Relaxed structures: AuMnSi

In AuMnSi, every Au atom was replaced by Ag, Pt or Hg. Each began in the structure of AuMnSi, and the atoms and the lattice relaxed within its symmetry.

AuMnSi (F-43m), spin-polarized, relaxed in PBEsol (Quantum ESPRESSO):
{"group": "F-43m", "cell": {"a": 5.915}, "sites": [["Au", "4d", 0.25, 0.25, 0.75], ["Mn", "4b", 0, 0, 0.5], ["Si", "4a", 0, 0, 0]]}

AgMnSi (F-43m), spin-polarized, unstable to distortion according to a learned potential, relaxed in PBEsol (Quantum ESPRESSO):
{"group": "F-43m", "cell": {"a": 5.916}, "sites": [["Ag", "4d", 0.25, 0.25, 0.75], ["Mn", "4b", 0, 0, 0.5], ["Si", "4a", 0, 0, 0]]}

AgMnSi (F-43m), spin-polarized, unstable to distortion according to a learned potential, relaxed in r2SCAN (VASP):
{"group": "F-43m", "cell": {"a": 6.004}, "sites": [["Ag", "4d", 0.25, 0.25, 0.75], ["Mn", "4b", 0, 0, 0.5], ["Si", "4a", 0, 0, 0]]}

PtMnSi (F-43m), spin-polarized, relaxed in PBEsol (Quantum ESPRESSO):
{"group": "F-43m", "cell": {"a": 5.738}, "sites": [["Mn", "4b", 0, 0, 0.5], ["Pt", "4d", 0.25, 0.25, 0.75], ["Si", "4a", 0, 0, 0]]}

PtMnSi (F-43m), spin-polarized, relaxed in r2SCAN (VASP):
{"group": "F-43m", "cell": {"a": 5.827}, "sites": [["Mn", "4b", 0, 0, 0.5], ["Pt", "4d", 0.25, 0.25, 0.75], ["Si", "4a", 0, 0, 0]]}

HgMnSi (F-43m), spin-polarized, not the ground state, unstable to distortion according to a learned potential, relaxed in PBEsol (Quantum ESPRESSO):
{"group": "F-43m", "cell": {"a": 6.142}, "sites": [["Hg", "4d", 0.25, 0.25, 0.75], ["Mn", "4b", 0, 0, 0.5], ["Si", "4a", 0, 0, 0]]}

HgMnSi (F-43m), spin-polarized, not the ground state, unstable to distortion according to a learned potential, relaxed in r2SCAN (VASP):
{"group": "F-43m", "cell": {"a": 6.243}, "sites": [["Hg", "4d", 0.25, 0.25, 0.75], ["Mn", "4b", 0, 0, 0.5], ["Si", "4a", 0, 0, 0]]}

HgMnSi (F-43m), held on the lattice of AuMnSi, spin-polarized, relaxed in PBE (VASP):
{"group": "F-43m", "cell": {"a": 5.998}, "sites": [["Hg", "4d", 0.25, 0.25, 0.75], ["Mn", "4b", 0, 0, 0.5], ["Si", "4a", 0, 0, 0]]}

HgMnSi (F-43m), held on the lattice of AuMnSi, spin-polarized, relaxed in PBEsol (Quantum ESPRESSO):
{"group": "F-43m", "cell": {"a": 5.915}, "sites": [["Hg", "4d", 0.25, 0.25, 0.75], ["Mn", "4b", 0, 0, 0.5], ["Si", "4a", 0, 0, 0]]}

HgMnSi (F-43m), held on the lattice of AuMnSi, spin-polarized, relaxed in r2SCAN (VASP):
{"group": "F-43m", "cell": {"a": 5.987}, "sites": [["Hg", "4d", 0.25, 0.25, 0.75], ["Mn", "4b", 0, 0, 0.5], ["Si", "4a", 0, 0, 0]]}
